Relaxed structures: Mg2Pb3S4Se

One point defect at a time was put into Mg2Pb3S4Se: Mg vacancy; Pb vacancy (next to 3 S and 3 Se); Mg-on-Pb antisite (next to 3 S and 3 Se). The perfect cell has 30 atoms. Its lattice was held, and the atoms relaxed.

Mg2Pb3S4Se (C2/m), relaxed in r2SCAN:
{"group": "C2/m", "cell": {"a": 6.945, "b": 4.009, "c": 17.031, "beta": 97.81}, "sites": [["Mg", "4i", 0.1026, 0.5, 0.8074], ["Pb", "2a", 0, 0, 0], ["Pb", "4i", 0.2047, 0, 0.6149], ["S", "4i", 0.0913, 0, 0.2745], ["S", "4i", 0.2035, 0.5, 0.1106], ["Se", "2d", 0, 0.5, 0.5]]}

Mg2Pb3S4Se (C2/m), relaxed in PBEsol:
{"group": "C2/m", "cell": {"a": 6.896, "b": 3.981, "c": 16.82, "beta": 97.85}, "sites": [["Mg", "4i", 0.1026, 0.5, 0.8074], ["Pb", "2a", 0, 0, 0], ["Pb", "4i", 0.2047, 0, 0.6149], ["S", "4i", 0.0913, 0, 0.2746], ["S", "4i", 0.2034, 0.5, 0.1104], ["Se", "2d", 0, 0.5, 0.5]]}

A neutral Mg vacancy in Mg2Pb3S4Se (C2/m), 30-atom cell, relaxed in r2SCAN:
29
Lattice="0 6.9446 0 6.0142 3.4723 0 -2.0047 -1.1574 -16.8732" pbc="T T T"
S 0 0 -15.062
S 4.009 6.944 -15.062
S 2.001 3.47 -14.865
Mg -0.019 4.639 -13.667
Mg 4.027 4.64 -13.665
Mg 2.004 8.081 -13.667
S -0.034 2.295 -12.244
S 2.02 5.82 -12.247
S 4.046 9.256 -12.247
Pb 0.001 6.94 -10.371
Pb 4.005 6.948 -10.371
Pb 1.993 3.465 -10.315
Se 4.007 4.628 -8.587
Se 2.006 1.16 -8.411
Se 0.002 4.629 -8.411
Pb -0.051 2.286 -6.38
Pb 4.016 2.365 -6.373
Pb 2.052 5.768 -6.373
S 1.841 3.378 -4.723
S 0.162 6.85 -4.702
S 4.009 7.132 -4.702
Mg 2.005 1.159 -3.211
Mg 0.001 4.629 -3.211
S 0.166 2.411 -1.8
S 1.844 5.879 -1.798
S 4.009 9.074 -1.798
Pb 2.044 3.495 -0.09
Pb 5.974 3.495 -0.093
Pb 4.009 6.898 -0.093

A neutral Mg vacancy in Mg2Pb3S4Se (C2/m), 30-atom cell, relaxed in PBEsol:
29
Lattice="0 6.896 0 5.9721 3.448 0 -1.9907 -1.1493 -16.6627" pbc="T T T"
S -0.001 0 -14.873
S 3.981 6.895 -14.873
S 1.992 3.449 -14.71
Mg -0.017 4.608 -13.495
Mg 4.001 4.608 -13.495
Mg 1.991 8.025 -13.495
S -0.019 2.288 -12.092
S 2 5.767 -12.092
S 4.003 9.193 -12.092
Pb 1.982 3.443 -10.209
Pb 0.001 6.893 -10.234
Pb 3.979 6.899 -10.234
Se 3.979 4.596 -8.444
Se 1.991 1.149 -8.304
Se 0 4.598 -8.304
Pb -0.05 2.27 -6.305
Pb 3.986 2.35 -6.302
Pb 2.037 5.725 -6.302
S 1.844 3.363 -4.651
S 0.143 6.811 -4.637
S 3.979 7.062 -4.637
Mg 1.989 1.151 -3.178
Mg 0 4.595 -3.178
S 0.144 2.382 -1.778
S 1.85 5.827 -1.78
S 3.981 9.032 -1.78
Pb 2.031 3.471 -0.086
Pb 5.933 3.471 -0.088
Pb 3.981 6.85 -0.088

A neutral Pb vacancy (next to 3 S and 3 Se) in Mg2Pb3S4Se (C2/m), 30-atom cell, relaxed in r2SCAN:
29
Lattice="0 6.9446 0 6.0142 3.4723 0 -2.0047 -1.1574 -16.8732" pbc="T T T"
S 1.995 3.498 -15.053
S 4.027 6.923 -15.053
S -0.008 -0.005 -15.048
Mg -0.005 4.636 -13.563
Mg 4.013 4.622 -13.563
Mg 2.015 1.163 -13.548
S 0.009 2.323 -12.275
S 4.006 2.313 -12.324
S 2.017 5.791 -12.275
Pb 0.017 0.01 -10.26
Pb 1.99 3.48 -10.252
Pb 4.009 6.928 -10.252
Se 2.004 1.157 -8.491
Se 0.003 4.632 -8.49
Se 4.013 4.631 -8.49
Pb -0.004 2.314 -6.412
Pb 2.002 5.784 -6.412
S 0.115 0.067 -4.636
S 1.882 3.535 -4.628
S 4.003 6.806 -4.628
Mg 2.021 1.167 -3.33
Mg -0.024 4.644 -3.33
Mg 4.01 4.602 -3.33
S 4.012 2.316 -1.97
S -0.002 2.308 -1.824
S 1.998 5.789 -1.824
Pb 0.015 0.009 -0.016
Pb 1.991 3.482 -0.007
Pb 4.011 6.928 -0.007

A neutral Pb vacancy (next to 3 S and 3 Se) in Mg2Pb3S4Se (C2/m), 30-atom cell, relaxed in PBEsol:
29
Lattice="0 6.896 0 5.9721 3.448 0 -1.9907 -1.1493 -16.6627" pbc="T T T"
S 1.982 3.468 -14.852
S 3.994 6.879 -14.852
S -0.005 -0.003 -14.848
Mg 2.003 1.156 -13.396
Mg -0.007 4.605 -13.404
Mg 3.984 4.587 -13.404
S 0.008 2.307 -12.102
S 3.978 2.297 -12.139
S 2.002 5.749 -12.102
Pb 0.021 0.012 -10.144
Pb 1.971 3.459 -10.135
Pb 3.981 6.873 -10.135
Se 1.997 1.153 -8.363
Se -0.005 4.604 -8.362
Se 3.985 4.589 -8.362
Pb -0.002 2.3 -6.36
Pb 1.991 5.745 -6.36
S 0.101 0.058 -4.583
S 1.882 3.503 -4.573
S 3.975 6.775 -4.573
Mg 2.004 1.157 -3.302
Mg -0.021 4.609 -3.302
Mg 3.981 4.573 -3.302
S 3.983 2.3 -1.919
S -0.002 2.293 -1.802
S 1.985 5.748 -1.802
Pb 0.011 0.007 -0.02
Pb 1.98 3.456 -0.017
Pb 3.983 6.883 -0.017

A neutral Mg-on-Pb antisite (next to 3 S and 3 Se) in Mg2Pb3S4Se (C2/m), 30-atom cell, relaxed in r2SCAN:
30
Lattice="0 6.9446 0 6.0142 3.4723 0 -2.0047 -1.1574 -16.8732" pbc="T T T"
S 0.001 0.001 -15.023
S 2.019 3.447 -15.023
S 3.995 6.97 -15.023
Mg 1.997 1.153 -13.589
Mg 0.006 4.626 -13.579
Mg 4.01 4.637 -13.579
S -0.004 2.319 -12.236
S 2.006 5.782 -12.236
S 4.018 2.32 -12.147
Pb 0.013 0.008 -10.283
Pb 1.987 3.482 -10.277
Pb 4.008 6.924 -10.277
Se 2.146 1.239 -8.302
Se 4.01 4.474 -8.313
Se -0.134 4.708 -8.313
Pb 0.002 2.315 -6.529
Pb 2.006 5.789 -6.529
Mg 4.006 2.313 -6.333
S -0.162 -0.093 -4.789
S 2.16 3.38 -4.789
S 4.007 7.125 -4.789
Mg 2.043 1.18 -3.309
Mg -0.035 4.649 -3.313
Mg 4.008 4.59 -3.313
S 0 2.321 -1.994
S 2.01 5.784 -1.994
S 4.003 2.311 -1.847
Pb 0.004 0.002 -0.009
Pb 2.001 3.475 -0.025
Pb 4.009 6.94 -0.025

A neutral Mg-on-Pb antisite (next to 3 S and 3 Se) in Mg2Pb3S4Se (C2/m), 30-atom cell, relaxed in PBEsol:
30
Lattice="0 6.896 0 5.9721 3.448 0 -1.9907 -1.1493 -16.6627" pbc="T T T"
S 0.002 0.001 -14.832
S 2.002 3.428 -14.833
S 3.97 6.916 -14.833
Mg 1.99 1.149 -13.424
Mg 0.001 4.598 -13.422
Mg 3.982 4.598 -13.422
S -0.003 2.302 -12.073
S 1.993 5.742 -12.073
S 3.989 2.303 -11.992
Pb 0.022 0.012 -10.162
Pb 1.964 3.462 -10.16
Pb 3.98 6.866 -10.16
Se 2.136 1.233 -8.201
Se 3.982 4.435 -8.208
Se -0.14 4.679 -8.208
Pb 0.002 2.299 -6.452
Pb 1.992 5.748 -6.452
Mg 3.979 2.297 -6.27
S -0.147 -0.085 -4.719
S 2.131 3.365 -4.717
S 3.979 7.059 -4.717
Mg 2.006 1.158 -3.273
Mg -0.014 4.604 -3.276
Mg 3.98 4.582 -3.276
S 0 2.302 -1.946
S 1.994 5.745 -1.946
S 3.976 2.296 -1.828
Pb 0.001 0.001 -0.021
Pb 1.991 3.448 -0.025
Pb 3.982 6.896 -0.025
